Relaxed structures: Ba2FeNbO6

In Ba2FeNbO6, every Ba atom was replaced by Ca, Sn or Pb. Each began in the structure of Ba2FeNbO6, and the atoms and the lattice relaxed within its symmetry.

Pb2FeNbO6 (Amm2), held on the lattice of Ba2FeNbO6, spin-polarized, relaxed in PBE (VASP):
{"group": "Amm2", "cell": {"a": 8.474, "b": 5.719, "c": 5.723}, "sites": [["Fe", "2a", 0, 0, 0.5056], ["Nb", "2b", 0.5, 0, 0.5159], ["O", "4c", 0.2643, 0, 0.4653], ["O", "4d", 0, 0.2426, 0.2287], ["O", "4e", 0.5, 0.2468, 0.2244], ["Pb", "4c", 0.2207, 0, 0.0508]]}
